Relaxed structures: TaWCo6

In TaWCo6, every Ta atom was replaced by Ti or Nb. Each began in the structure of TaWCo6, and the atoms and the lattice relaxed within its symmetry.

TaWCo6 (P-6m2), relaxed in WC (SIESTA):
{"group": "P-6m2", "cell": {"a": 5.08, "c": 4.073}, "sites": [["Co", "3j", 0.1751, 0.3502, 0], ["Co", "3k", 0.0105, 0.5052, 0.5], ["Ta", "1b", 0, 0, 0.5], ["W", "1e", "2/3", "1/3", 0]]}

NbWCo6 (P-6m2), relaxed in PBE (VASP):
{"group": "P-6m2", "cell": {"a": 5.134, "c": 4.114}, "sites": [["Co", "3j", 0.1756, 0.3512, 0], ["Co", "3k", 0.0102, 0.5051, 0.5], ["Nb", "1b", 0, 0, 0.5], ["W", "1e", "2/3", "1/3", 0]]}

NbWCo6 (P-6m2), relaxed in r2SCAN (our DFT code):
{"group": "P-6m2", "cell": {"a": 5.084, "c": 4.081}, "sites": [["Co", "3j", 0.1756, 0.3511, 0], ["Co", "3k", 0.0109, 0.5055, 0.5], ["Nb", "1b", 0, 0, 0.5], ["W", "1e", "2/3", "1/3", 0]]}

NbWCo6 (P-6m2), relaxed in WC (SIESTA):
{"group": "P-6m2", "cell": {"a": 5.08, "c": 4.072}, "sites": [["Co", "3j", 0.175, 0.3499, 0], ["Co", "3k", 0.0108, 0.5054, 0.5], ["Nb", "1b", 0, 0, 0.5], ["W", "1e", "2/3", "1/3", 0]]}
